Relaxed structures: LiSi2N3

Films of LiSi2N3 with (110) faces were cut to different thicknesses. Each has the bulk's composition, and bare surfaces. Indices refer to the conventional cell of the ordered crystal (Cmc21). The in-plane lattice was held at the bulk's, and all atoms relaxed.

The (110) surface of LiSi2N3 (Cmc21), 4.6 Å film, relaxed in r2SCAN (VASP):
12
Lattice="4.7747 0 0 0 5.3056 0 0 0 16.1241" pbc="T T F"
Li 2.329 3.429 6.273
N 3.011 1.529 6.549
N 0.401 3.427 6.783
Si 4.561 1.911 6.923
N 0.643 0.738 7.807
Si 2.375 0.925 8.015
Si 4.763 4.435 8.109
N 3.03 4.622 8.317
Si 2.173 3.448 9.201
N 2.789 1.932 9.341
N 0.624 3.83 9.575
Li 4.716 1.931 9.851

The (110) surface of LiSi2N3 (Cmc21), 4.6 Å film, relaxed in PBEsol (VASP):
12
Lattice="4.7819 0 0 0 5.3197 0 0 0 16.1241" pbc="T T F"
Li 2.333 3.44 6.272
N 3.009 1.54 6.535
N 0.415 3.442 6.778
Si 4.562 1.924 6.938
N 0.641 0.741 7.82
Si 2.38 0.93 8.011
Si 4.771 4.444 8.113
N 3.032 4.633 8.304
Si 2.171 3.449 9.186
N 2.806 1.932 9.346
N 0.618 3.834 9.589
Li 4.724 1.934 9.852

The (110) surface of LiSi2N3 (Cmc21), 9.2 Å film, relaxed in r2SCAN (VASP):
24
Lattice="4.7747 0 0 0 5.3056 0 0 0 20.7154" pbc="T T F"
Li 2.337 3.467 6.444
N 2.995 1.536 6.527
N 0.401 3.41 6.819
Si 4.543 1.903 6.897
N 0.623 0.731 7.782
Si 2.357 0.94 7.991
Si 4.725 4.446 8.067
N 3.001 4.623 8.314
N 2.7 1.946 9.323
Si 2.338 3.571 9.564
N 0.611 3.91 9.612
Li 0.009 1.798 9.703
Li 2.397 0.935 11.013
N 2.998 4.129 11.103
Si 4.726 4.468 11.151
N 0.312 0.787 11.392
N 0.614 3.416 12.402
Si 2.338 3.593 12.649
Si 4.745 1.794 12.725
N 3.01 2.003 12.934
Si 2.155 0.83 13.818
N 2.788 4.629 13.897
N 0.608 1.197 14.188
Li 4.724 4.572 14.272

The (110) surface of LiSi2N3 (Cmc21), 9.2 Å film, relaxed in PBEsol (VASP):
24
Lattice="4.7819 0 0 0 5.3197 0 0 0 20.7154" pbc="T T F"
N 2.99 1.549 6.51
Li 2.346 3.492 6.452
N 0.408 3.43 6.805
Si 4.543 1.919 6.903
N 0.62 0.739 7.789
Si 2.361 0.949 7.985
Si 4.732 4.46 8.064
N 3 4.637 8.303
N 2.719 1.952 9.325
Si 2.343 3.581 9.56
N 0.608 3.912 9.612
Li 0.011 1.811 9.706
Li 2.402 0.93 11.009
N 2.999 4.148 11.103
Si 4.734 4.479 11.155
N 0.328 0.789 11.391
N 0.609 3.424 12.413
Si 4.752 1.792 12.731
Si 2.341 3.6 12.651
N 3.011 2.002 12.926
Si 2.152 0.821 13.813
N 2.799 4.63 13.911
N 0.599 1.191 14.205
Li 4.737 4.568 14.264

The (110) surface of LiSi2N3 (Cmc21), 13.8 Å film, relaxed in r2SCAN (VASP):
36
Lattice="4.7747 0 0 0 5.3056 0 0 0 25.3068" pbc="T T F"
Li 2.331 3.471 6.441
N 2.991 1.545 6.537
N 0.399 3.416 6.81
Si 4.541 1.909 6.897
N 0.62 0.736 7.781
Si 2.354 0.942 7.999
Si 4.721 4.451 8.057
N 2.997 4.621 8.305
N 2.691 1.942 9.339
Si 2.335 3.572 9.558
N 0.607 3.914 9.602
Li 0.01 1.794 9.718
Li 2.383 0.947 11.08
N 2.995 4.143 11.09
Si 4.72 4.464 11.138
N 0.325 0.769 11.415
N 0.608 3.405 12.375
Si 2.333 3.608 12.627
Si 4.721 1.805 12.68
N 2.995 2.008 12.932
N 2.713 4.645 13.892
Si 2.332 0.949 14.168
N 0.608 1.271 14.217
Li 4.77 4.466 14.227
Li 2.397 3.619 15.589
N 2.994 1.499 15.705
Si 4.723 1.841 15.749
N 0.304 3.471 15.967
N 0.61 0.792 17.002
Si 2.334 0.963 17.249
Si 4.742 4.471 17.308
N 3.007 4.677 17.525
Si 2.153 3.504 18.41
N 2.786 1.998 18.497
N 0.603 3.868 18.77
Li 4.718 1.942 18.866

The (110) surface of LiSi2N3 (Cmc21), 13.8 Å film, relaxed in PBEsol (VASP):
36
Lattice="4.7819 0 0 0 5.3197 0 0 0 25.3068" pbc="T T F"
Li 2.342 3.493 6.447
N 2.984 1.554 6.52
N 0.405 3.432 6.791
Si 4.54 1.921 6.899
N 0.616 0.741 7.787
Si 2.358 0.947 7.993
Si 4.727 4.46 8.051
N 2.995 4.63 8.291
N 2.708 1.942 9.342
Si 2.339 3.578 9.552
N 0.603 3.913 9.598
Li 0.013 1.799 9.706
Li 2.394 0.942 11.094
N 2.995 4.161 11.087
Si 4.727 4.476 11.137
N 0.335 0.773 11.407
N 0.605 3.418 12.381
Si 2.337 3.619 12.628
Si 4.728 1.809 12.678
N 2.996 2.01 12.925
N 2.726 4.655 13.9
Si 2.336 0.952 14.17
N 0.604 1.267 14.22
Li 0.003 4.486 14.213
Li 2.404 3.629 15.601
N 2.994 1.514 15.709
Si 4.73 1.85 15.755
N 0.317 3.486 15.965
N 0.604 0.798 17.016
Si 2.336 0.967 17.256
Si 4.749 4.481 17.314
N 3.006 4.687 17.52
Si 2.149 3.506 18.408
N 2.796 1.996 18.516
N 0.593 3.873 18.787
Li 4.733 1.935 18.86
